Relaxed structures: RuTlTeO6

Films of RuTlTeO6 with (11-20) faces were cut to different thicknesses. Each has the bulk's composition, and bare surfaces. Indices refer to the conventional cell of the ordered crystal (P312). The in-plane lattice was held at the bulk's, and all atoms relaxed.

The (11-20) surface of RuTlTeO6 (P312), 5.3 Å film, spin-polarized, relaxed in PBEsol:
18
Lattice="5.1012 0 0 0 9.1032 0 0 0 17.6575" pbc="T T F"
O 2.487 2.556 6.338
O 3.571 6.263 6.297
O 3.537 0.127 6.801
Te 2.649 7.536 7.244
Tl 5.071 4.534 7.298
Ru 2.507 1.514 7.67
O 1.307 0.254 7.99
O 1.409 6.239 8.629
O 1.487 2.837 8.746
O 3.615 7.389 8.912
O 3.692 1.687 9.028
O 3.795 4.806 9.668
Ru 2.595 6.066 9.987
Te 2.452 2.984 10.413
Tl 0.03 9.086 10.359
O 1.564 4.679 10.857
O 2.615 7.108 11.319
O 1.53 1.711 11.36

The (11-20) surface of RuTlTeO6 (P312), 7.9 Å film, spin-polarized, relaxed in PBEsol:
27
Lattice="5.1012 0 0 0 9.1032 0 0 0 20.285" pbc="T T F"
O 2.04 2.489 6.238
O 3.673 6.296 6.453
O 3.44 0.147 6.904
Tl 0.046 4.529 7.292
Te 2.63 7.475 7.398
Ru 2.262 1.49 7.576
O 1.172 0.123 7.926
O 1.432 6.214 8.586
O 1.206 2.657 8.778
O 3.536 1.862 8.882
O 3.557 7.469 9.127
O 3.539 4.601 9.346
Tl 0 0.15 10.142
Te 2.551 3.141 10.142
Ru 2.551 6.143 10.142
O 1.562 4.601 10.939
O 1.545 7.469 11.158
O 1.566 1.862 11.403
O 3.895 2.657 11.507
O 3.669 6.214 11.699
O 3.929 0.123 12.359
Ru 2.839 1.49 12.709
Te 2.471 7.475 12.887
Tl 5.056 4.529 12.993
O 1.661 0.147 13.381
O 1.428 6.296 13.832
O 3.062 2.489 14.047

The (11-20) surface of RuTlTeO6 (P312), 10.5 Å film, spin-polarized, relaxed in PBEsol:
36
Lattice="5.1012 0 0 0 9.1032 0 0 0 22.9125" pbc="T T F"
O 2.423 2.636 6.285
O 3.895 6.429 6.361
O 3.586 0.162 6.941
Te 2.714 7.546 7.233
Tl 5.024 4.504 7.291
Ru 2.407 1.57 7.586
O 1.237 0.249 7.762
O 1.268 2.661 8.722
O 1.208 6.182 8.674
O 3.558 1.795 9.042
O 3.38 7.427 9.042
O 3.479 4.585 9.484
Ru 2.349 5.991 10
Tl 0.036 9.066 9.981
Te 2.457 2.999 10.281
O 1.402 4.534 10.878
O 1.396 7.361 11.151
O 1.513 1.679 11.316
O 3.588 6.23 11.597
O 3.706 2.809 11.761
O 3.7 9.085 12.034
Te 2.644 7.55 12.632
Ru 2.752 1.44 12.912
Tl 5.065 4.514 12.931
O 1.622 0.033 13.429
O 1.721 2.875 13.871
O 1.543 6.347 13.87
O 3.893 1.63 14.239
O 3.833 7.213 14.19
O 3.864 4.801 15.15
Ru 2.694 6.121 15.327
Tl 0.077 9.056 15.622
Te 2.387 2.994 15.679
O 1.515 4.714 15.972
O 1.206 1.878 16.551
O 2.678 7.188 16.628
